PrYCr2O6 (Imm2)

The starting structure is that of LaCeAl2O6 (Imm2), with Ce replaced by Pr, Al replaced by Cr, and La replaced by Y.

Method
VASP relaxed the atoms and the lattice in PBE+U, with PBE PAW potentials (O, Cr_pv, Y_sv, Pr_3), a 520 eV cutoff, Gaussian smearing of 0.05 eV, U = 3.7 eV on Cr d and 6×6×6 k-points along the computed cell's own vectors. r2SCAN was run once at that geometry, with no U, from the same starting spins. Its potential for Cr has the 3p shell in the core. The spins are collinear and spin–orbit coupling is left out, so no moment has an orbital part. An atom's moment is the part within a sphere round it, so the atoms' moments needn't add up to the cell's. In a test, such moments on V to Ni lay typically 0.2 to 0.4 μB from measured ordered moments. In a test, a search of spin orders like the one below ended with antiparallel spins for three in four known antiferromagnets, and with parallel ones for seven in eight ferromagnets.

Computing times, on virtual CPUs of a shared server
Method | k-points | Work | Runs | Total CPU time
PBE+U (VASP) | 6×6×6 | 1 cell of 10 atoms, relaxed | 7 | 68 min
r2SCAN (VASP) | 6×6×6 | 1 cell of 10 atoms, fixed geometry | 1 | 25 min
A total includes any relaxation, mostly from another method's geometry, and further runs for band edges, spin states, other properties or references, whose cells and meshes can differ.

The 4f electrons of Pr are frozen in the core, as in Pr³⁺, so no computed moment includes theirs. By Hund's rules the free ion has 3.2 μB, from spin and orbit together, and a crystal's field can lower that. The PBE+U formation energy is against the pure elements, each relaxed by the same method but with no U on Cr. It includes the fitted corrections of Wang et al. (2021) that the Materials Project uses: −0.687 eV for each O and −1.999 eV for each Cr. In a test on known compounds, such values lay typically 0.05 eV per atom from measured enthalpies, and over 0.18 in one case of ten. It doesn't show whether the crystal is stable against other compounds.

Results
Property | Method and value
Net spin moment of the 10-atom cell, without the 4f electrons of Pr | PBE+U gives 0.00 μB, r2SCAN gives 0.00 μB
Formation energy | PBE+U gives −3.138 eV/atom
Volume | PBE+U gives 11.78 Å³ per atom

In PBE+U the state given has antiparallel spins that cancel, and a gap at the computed k-points. Its spins started with sizes of 4 μB on Cr. The crystal was first relaxed from a start with parallel spins, and two other patterns of signs were then tried at that geometry. The lower lay 26 meV per atom of Cr below the first state, so it was relaxed in its turn and is the one given. The first had parallel spins, with a net moment of 6.00 μB for this cell. An order that wasn't tried may lie lower. The relaxation kept the symmetry of the atoms and their starting spins. Any distortions of under 0.02 Å were then averaged out.

Structure
The crystal is orthorhombic (Imm2). Its 10-atom cell in JSON:
{"lattice_angstrom": [[-2.737, 3.9064, 2.7542], [2.737, -3.9064, 2.7542], [2.737, 3.9064, -2.7542]], "species": ["O", "O", "O", "O", "O", "O", "Cr", "Cr", "Y", "Pr"], "fractional": [[0.9085, 0.9085, 0.0], [0.6137, 0.1137, 0.5], [0.4325, 0.4996, 0.4489], [0.0507, 0.9836, 0.5511], [0.4325, 0.9836, 0.9329], [0.0507, 0.4996, 0.0671], [0.7502, 0.0, 0.7501], [0.2499, 0.0, 0.2499], [0.025, 0.525, 0.5], [0.4865, 0.4865, 0.0]]}

Spin moments in μB, without the 4f electrons of Pr, in the same order of atoms:
PBE+U: 0.00 0.00 0.00 0.00 0.00 0.00 2.88 −2.88 0.00 0.00
r2SCAN: 0.00 0.00 0.00 0.00 0.00 0.00 2.79 −2.79 0.00 0.00